Orthorhombic Sr7CaMg2Zn6 from first principles

Sr7CaMg2Zn6 was built from Sr4MgZn3 (P4/mmm) by rearranging the Mg and Zn atoms into a pattern of space group I4/mmm, then replacing 12.5% of the Sr by Ca in an ordered pattern.

r2SCAN: meta-GGA DFT (VASP), gave the structure
PBEsol: plane-wave DFT (VASP), relaxed for itself
MACE-MPA-0: machine-learned potential, relaxed for itself

Computing times, on virtual CPUs of a shared Intel Xeon server
Method | k-points | One run
r2SCAN (VASP) | 4×4×4 | not given
r2SCAN (GPAW) | 4×4×4 | 2 h on 8 CPUs
PBEsol (VASP) | 4×4×4 | not given
MACE-MPA-0 | n/a | under 1 s on 1 CPU
One run is the wall time to compute the 16-atom cell from scratch, at fixed geometry with those k-points, plus any analysis of its bands, orbitals and charges, which differs between methods.

The density of states is a broadened average over interpolated bands, and can be 20% or more from the value at the Fermi level itself.

{"space_group": "Fmm2 (No. 42)", "abc_angstrom": [11.1, 15.75, 11.08], "angles": [90, 90, 90], "sites": [["Mg", "8c", 0, 0.1121, 0.11], ["Zn", "8c", 0, 0.3686, 0.1314], ["Zn", "16e", 0.2613, 0.1215, 0.3793], ["Ca", "4a", 0, 0, 0.8575], ["Sr", "4a", 0, 0, 0.3861], ["Sr", "8c", 0, 0.2445, 0.3737], ["Sr", "8d", 0.2651, 0, 0.1274], ["Sr", "8b", 0.25, 0.25, 0.127]]}

Property | Method and value
Formation energy (eV/atom) | r2SCAN gives −0.122, PBEsol gives −0.108, MACE-MPA-0 gives −0.144
Volume per atom (Å³) | r2SCAN gives 30.26, PBEsol gives 28.97, MACE-MPA-0 gives 31.11
Bulk modulus (GPa) | MACE-MPA-0 gives 25
Density of states within 0.4 eV of E_F (states/eV per atom) | r2SCAN gives 0.75, PBEsol gives 0.76

It has no band gap in r2SCAN, and the states at the Fermi level are mainly Zn p and Sr d.

At 0 K, MACE-MPA-0 finds no imaginary vibration in a supercell of 64 atoms. Its r2SCAN energy of mixing from Sr4MgZn3 and Ca4MgZn3 in the I4/mmm structure is +3 meV/atom.